HfZr3Rh4Cu4Zn4 (I222)

This crystal was derived from HfRhPtZn (I-4m2) by replacing Pt by Cu, then replacing 75% of the Hf by Zr in an ordered pattern.

How was it computed?
r2SCAN: meta-GGA DFT (VASP), gave the structure
PBEsol: plane-wave DFT (GPAW), relaxed for itself
SG4: plane-wave DFT (VASP), at the r2SCAN geometry

Computing times, on virtual CPUs of a shared Intel Xeon server
Method | k-points | One run
r2SCAN (VASP) | 6×6×6 | not given
r2SCAN (GPAW) | 6×6×6 | 18 min on 8 CPUs
PBEsol (GPAW) | 6×6×6 | 6.5 min on 8 CPUs
SG4 (VASP) | 6×6×6 | not given
One run is the wall time to compute the 16-atom cell from scratch, at fixed geometry with those k-points, plus any analysis of its bands, orbitals and charges, which differs between methods.

SG4 is a GGA for solids, built on the semiclassical atom's expansion to fourth order. The density of states is a broadened average over interpolated bands, and can be 20% or more from the value at the Fermi level itself.

Where are the atoms?
The crystal is orthorhombic (I222). Its primitive cell in POSCAR format:
HfZr3Rh4Cu4Zn4
1.0
-4.0086 4.0086 0
6.0111 2.0025 -3.7514
-6.0111 -2.0025 -3.7514
Zn Rh Zr Hf Cu
4 4 3 1 4
Direct
0.9995 0.4995 0.5005
0.25 0.25 0.75
0.5005 0.0005 0.9995
0.75 0.75 0.25
0.8742 0.8775 0.6255
0.1221 0.6225 0.8745
0.3779 0.3745 0.1225
0.6258 0.1255 0.3775
0.9995 0.9995 0.0005
0.25 0.75 0.25
0.5005 0.5005 0.4995
0.75 0.25 0.75
0.3759 0.8773 0.6265
0.625 0.6227 0.8735
0.875 0.3735 0.1227
0.1241 0.1265 0.3773

What does the calculation predict?
Formation energy (eV/atom): r2SCAN gives −0.454, PBEsol gives −0.426
Volume per atom (Å³): r2SCAN gives 15.06, PBEsol gives 14.82
Density of states within 0.4 eV of E_F (states/eV per atom): r2SCAN gives 0.53, PBEsol gives 0.60, SG4 gives 0.60

It has no band gap in r2SCAN. The machine-learned potential PET-OMAD-S has no result, as it relaxes the crystal to another structure.